Relaxed structures: Ti2S

In Ti2S, every S atom was replaced by Se or Te. Each began in the structure of Ti2S, and the atoms and the lattice relaxed within its symmetry.

Ti2S (P63/mmc), relaxed in TM (VASP):
{"group": "P6_3/mmc", "cell": {"a": 3.171, "c": 10.905}, "sites": [["S", "2b", 0, 0, 0.25], ["Ti", "4f", "1/3", "2/3", 0.0989]]}

Ti2S (P63/mmc), relaxed in HISS (our DFT code):
{"group": "P6_3/mmc", "cell": {"a": 3.162, "c": 10.768}, "sites": [["S", "2b", 0, 0, 0.25], ["Ti", "4f", "1/3", "2/3", 0.0988]]}

Ti2S (P63/mmc), relaxed in rev-vdW-DF2 (CP2K):
{"group": "P6_3/mmc", "cell": {"a": 3.192, "c": 10.842}, "sites": [["S", "2b", 0, 0, 0.25], ["Ti", "4f", "1/3", "2/3", 0.0986]]}

Ti2Se (P63/mmc), relaxed in TM (VASP):
{"group": "P6_3/mmc", "cell": {"a": 3.243, "c": 11.336}, "sites": [["Se", "2b", 0, 0, 0.25], ["Ti", "4f", "1/3", "2/3", 0.0929]]}

Ti2Te (P63/mmc), relaxed in HISS (our DFT code):
{"group": "P6_3/mmc", "cell": {"a": 3.373, "c": 11.869}, "sites": [["Te", "2b", 0, 0, 0.25], ["Ti", "4f", "1/3", "2/3", 0.086]]}

Ti2Te (P63/mmc), relaxed in rev-vdW-DF2 (CP2K):
{"group": "P6_3/mmc", "cell": {"a": 3.433, "c": 12.008}, "sites": [["Te", "2b", 0, 0, 0.25], ["Ti", "4f", "1/3", "2/3", 0.0842]]}

Ti2Se (P63/mmc), held on the lattice of Ti2S, relaxed in r2SCAN (our DFT code):
{"group": "P6_3/mmc", "cell": {"a": 3.203, "c": 10.84}, "sites": [["Se", "2b", 0, 0, 0.25], ["Ti", "4f", "1/3", "2/3", 0.0927]]}

Ti2Se (P63/mmc), held on the lattice of Ti2S, relaxed in PBEsol (our DFT code):
{"group": "P6_3/mmc", "cell": {"a": 3.16, "c": 10.772}, "sites": [["Se", "2b", 0, 0, 0.25], ["Ti", "4f", "1/3", "2/3", 0.0925]]}

Ti2Se (P63/mmc), held on the lattice of Ti2S, relaxed in LDA (Quantum ESPRESSO):
{"group": "P6_3/mmc", "cell": {"a": 3.133, "c": 10.668}, "sites": [["Se", "2b", 0, 0, 0.25], ["Ti", "4f", "1/3", "2/3", 0.0921]]}

Ti2Se (P63/mmc), held on the lattice of Ti2S, relaxed in TM (VASP):
{"group": "P6_3/mmc", "cell": {"a": 3.17, "c": 10.909}, "sites": [["Se", "2b", 0, 0, 0.25], ["Ti", "4f", "1/3", "2/3", 0.0926]]}

Ti2Se (P63/mmc), held on the lattice of Ti2S, relaxed in r2SCAN+SOC (our DFT code):
{"group": "P6_3/mmc", "cell": {"a": 3.203, "c": 10.843}, "sites": [["Se", "2b", 0, 0, 0.25], ["Ti", "4f", "1/3", "2/3", 0.0927]]}

Ti2Se (P63/mmc), held on the lattice of Ti2S, relaxed in HISS (our DFT code):
{"group": "P6_3/mmc", "cell": {"a": 3.162, "c": 10.767}, "sites": [["Se", "2b", 0, 0, 0.25], ["Ti", "4f", "1/3", "2/3", 0.0926]]}

Ti2Se (P63/mmc), held on the lattice of Ti2S, relaxed in HSE06 (our DFT code):
{"group": "P6_3/mmc", "cell": {"a": 3.176, "c": 10.791}, "sites": [["Se", "2b", 0, 0, 0.25], ["Ti", "4f", "1/3", "2/3", 0.0925]]}
